Computed properties of RhSeI (P21/m)

The starting structure is a calculated one from the Alexandria database (agm003599938).

Method
The geometry is from HSE06+D3 (VASP, 450 eV cutoff) under symmetry constraints. Values from r2SCAN+D3(BJ) (VASP) and the machine-learned potential SevenNet-0+D3(BJ) follow a separate relaxation.

Computing times, on virtual CPUs of a shared Intel Xeon server
Method | k-points | One run
HSE06+D3 (VASP) | 3×4×3 | not given
r2SCAN+D3(BJ) (VASP) | 5×7×4 | not given
r2SCAN (GPAW) | 5×7×4 | 3.4 min on 6 CPUs
SevenNet-0+D3(BJ) | n/a | under 1 s on 1 CPU
PBEsol+DMFT (w2dynamics) | 10×6×6 | not given
One run is the wall time to compute the 6-atom cell from scratch, at fixed geometry with those k-points, plus any analysis of its bands, orbitals and charges, which differs between methods. Semilocal runs correct the energies, forces and stresses of HSE06+D3 (VASP) for a coarse k-mesh, and a single run's time leaves them out. DMFT's k-points and times are for primitive cells, which can have fewer atoms, and one run covers its bands and all the iterations of its loop.

Spin-orbit coupling is left out of the properties listed below, though the crystal holds I. The formation energy's elemental references include the I2 molecule. HSE06+D3 (VASP): In tests on layered crystals, this functional mostly had a layer's own lattice within 1%, but put the layers 2 to 3% too far apart. The HSE06+D3 k-mesh is coarse, which can put its gap about 0.05 eV off.

Structure
data_RhSeI
_symmetry_space_group_name_H-M 'P21/m'
_symmetry_Int_Tables_number 11
_cell_length_a 6.299
_cell_length_b 3.702
_cell_length_c 6.644
_cell_angle_alpha 90
_cell_angle_beta 94.42
_cell_angle_gamma 90
loop_
_atom_site_label
_atom_site_fract_x
_atom_site_fract_y
_atom_site_fract_z
Se1 0.1976 0.25 0.089
Rh1 0.0049 0.75 0.2356
I1 0.7572 0.25 0.3997

Properties
Property | HSE06+D3 | r2SCAN+D3(BJ) | SevenNet-0+D3(BJ)
Band gap (eV) | 1.59 | 0.89 | n/a
Formation energy (eV/atom) | n/a | −0.543 | −0.512
Volume per atom (Å³) | 25.75 | 25.59 | 24.38
Bulk modulus (GPa) | n/a | n/a | 21
Shear modulus (GPa) | n/a | n/a | 10

In HSE06+D3 the gap is indirect. LDA in the program GPAW disagrees on the band gap, giving 0.48 eV. Dynamical mean-field theory (PBEsol+DMFT in w2dynamics; U = 4.5 eV and J = 0.67 eV on Rh d; a static U of 3 eV on I p and 3 eV on Se p) describes the paramagnet at 600 K. Such results depend on U and J, and a gap is typically 0.6 eV off. The paramagnet is an insulator, whose states are 39% Rh d just below the gap and 45% just above. It has a gap of about 1.0 eV and no large unscreened d moment.

Stability
At 0 K, rev-vdW-DF2 in the program VASP finds no imaginary vibration at the zone centre.